Relaxed structures: Ge4Si3

One point defect at a time was put into Ge4Si3: Si vacancy (site 3 of 3); H interstitial. The perfect cell has 28 atoms. Its lattice was held, and the atoms relaxed.

Ge4Si3 (I-4m2), relaxed in r2SCAN:
{"group": "I-4m2", "cell": {"a": 3.939, "c": 38.887}, "sites": [["Ge", "2b", 0, 0, 0.5], ["Ge", "2d", 0, 0.5, 0.75], ["Ge", "4e", 0, 0, 0.0709], ["Ge", "4e", 0, 0, 0.2132], ["Ge", "4f", 0, 0.5, 0.1762], ["Si", "4e", 0, 0, 0.3593], ["Si", "4f", 0, 0.5, 0.0355], ["Si", "4f", 0, 0.5, 0.6066]]}

Ge4Si3 (I-4m2), relaxed in PBEsol:
{"group": "I-4m2", "cell": {"a": 3.937, "c": 38.818}, "sites": [["Ge", "2b", 0, 0, 0.5], ["Ge", "2d", 0, 0.5, 0.75], ["Ge", "4e", 0, 0, 0.0709], ["Ge", "4e", 0, 0, 0.2131], ["Ge", "4f", 0, 0.5, 0.176], ["Si", "4e", 0, 0, 0.3595], ["Si", "4f", 0, 0.5, 0.0355], ["Si", "4f", 0, 0.5, 0.6066]]}

A neutral Si vacancy (site 3 of 3) in Ge4Si3 (I-4m2), 28-atom cell, relaxed in r2SCAN:
27
Lattice="-3.9391 3.9391 0 -3.9391 -3.9391 0 -1.9696 -1.9696 19.4434" pbc="T T T"
Ge -5.893 1.969 0.065
Ge -1.985 1.97 0.065
Si -3.939 -1.97 1.382
Ge -7.877 -0.016 2.697
Ge -3.94 0.016 2.697
Si -5.909 0 4.085
Si -1.97 0 4.084
Si -5.905 -1.97 5.433
Si -1.973 -1.969 5.433
Ge -3.939 -1.97 6.821
Ge -3.939 1.97 6.827
Ge -3.94 -3.939 8.273
Ge -3.938 0 8.273
Ge -5.909 0 9.712
Ge -1.97 0 9.714
Ge -5.909 -1.968 11.154
Ge -5.908 1.968 11.154
Ge -7.878 -1.97 12.601
Ge -3.939 -1.97 12.599
Si -3.94 -3.939 13.989
Si -3.938 0 13.989
Si -5.909 -3.939 15.329
Si -5.909 0 15.313
Ge -5.908 -1.971 16.719
Ge -1.97 -1.968 16.719
Si -7.878 -1.97 18.129
Si -3.939 -1.97 18.13

A neutral Si vacancy (site 3 of 3) in Ge4Si3 (I-4m2), 28-atom cell, relaxed in PBEsol:
27
Lattice="-3.9375 3.9375 0 -3.9375 -3.9375 0 -1.9687 -1.9687 19.4091" pbc="T T T"
Ge -5.82 1.969 0.143
Ge -2.055 1.969 0.143
Si -3.937 -1.969 1.378
Ge -7.875 -0.087 2.612
Ge -3.937 0.087 2.612
Si -5.906 0 4.023
Si -1.969 0 4.023
Si -5.885 -1.969 5.372
Si -1.99 -1.969 5.372
Ge -3.937 -1.969 6.786
Ge -3.937 1.969 6.757
Ge -7.875 -0.009 8.232
Ge -3.938 0.009 8.232
Ge -5.906 0 9.686
Ge -1.969 0 9.685
Ge -5.904 -1.97 11.138
Ge -1.971 -1.968 11.138
Ge -7.875 -1.969 12.594
Ge -3.937 -1.969 12.597
Si -7.87 -0.001 13.993
Si -3.943 0.001 13.993
Si -5.906 -3.937 15.323
Si -5.906 0 15.337
Ge -5.906 -1.987 16.735
Ge -1.969 -1.951 16.735
Si -7.875 -1.969 18.15
Si -3.937 -1.969 18.15

A neutral H interstitial in Ge4Si3 (I-4m2), 28-atom cell, relaxed in r2SCAN:
29
Lattice="-3.9391 3.9391 0 -3.9391 -3.9391 0 -1.9696 -1.9696 19.4434" pbc="T T T"
Ge -5.907 1.88 0.081
Ge -1.971 1.898 0.058
Si -3.944 -2.023 1.428
Si -3.935 1.911 1.434
Ge -3.935 -0.051 2.797
Ge -7.882 -0.045 2.787
Si -5.914 -0.02 4.159
Si -1.964 -0.025 4.166
Si -5.916 -1.982 5.462
Si -5.901 1.953 5.465
Ge -3.94 -1.943 6.809
Ge -3.938 1.965 6.844
Ge -3.94 -3.902 8.221
Ge -3.939 -0.001 8.281
Ge -5.879 -3.902 9.674
Ge -5.939 0.038 9.672
Ge -5.978 -1.926 11.091
Ge -5.839 2.012 11.092
Ge -3.939 -1.624 12.325
Ge -7.878 -2.041 12.621
H -3.939 -3.025 13.283
Si -3.939 -0.01 14.044
Si -7.878 -0.342 14.259
Si -5.953 -4.051 15.412
Si -5.864 -0.113 15.413
Ge -5.888 -2.076 16.784
Ge -5.929 1.865 16.783
Si -7.879 -2.045 18.129
Si -3.938 -2.07 18.17

A neutral H interstitial in Ge4Si3 (I-4m2), 28-atom cell, relaxed in PBEsol:
29
Lattice="-3.9375 3.9375 0 -3.9375 -3.9375 0 -1.9687 -1.9687 19.4091" pbc="T T T"
Ge -5.904 1.882 0.087
Ge -1.971 1.903 0.06
Si -3.943 -2.019 1.427
Si -3.932 1.911 1.435
Ge -3.933 -0.052 2.794
Ge -7.879 -0.043 2.78
Si -5.913 -0.021 4.149
Si -1.962 -0.027 4.157
Si -5.917 -1.984 5.443
Si -5.896 1.948 5.448
Ge -3.939 -1.943 6.783
Ge -3.937 1.956 6.826
Ge -3.939 -3.904 8.194
Ge -3.938 -0.011 8.264
Ge -5.875 -3.91 9.652
Ge -5.939 0.028 9.651
Ge -5.986 -1.937 11.07
Ge -5.828 2 11.07
Ge -3.938 -1.607 12.29
Ge -7.876 -2.045 12.607
H -3.934 -3.026 13.248
Si -3.937 -0.012 14.032
Si -7.874 -0.338 14.245
Si -5.953 -4.039 15.393
Si -5.858 -0.103 15.395
Ge -5.887 -2.067 16.762
Ge -5.925 1.873 16.76
Si -3.936 -2.064 18.145
Si -7.876 -2.037 18.102
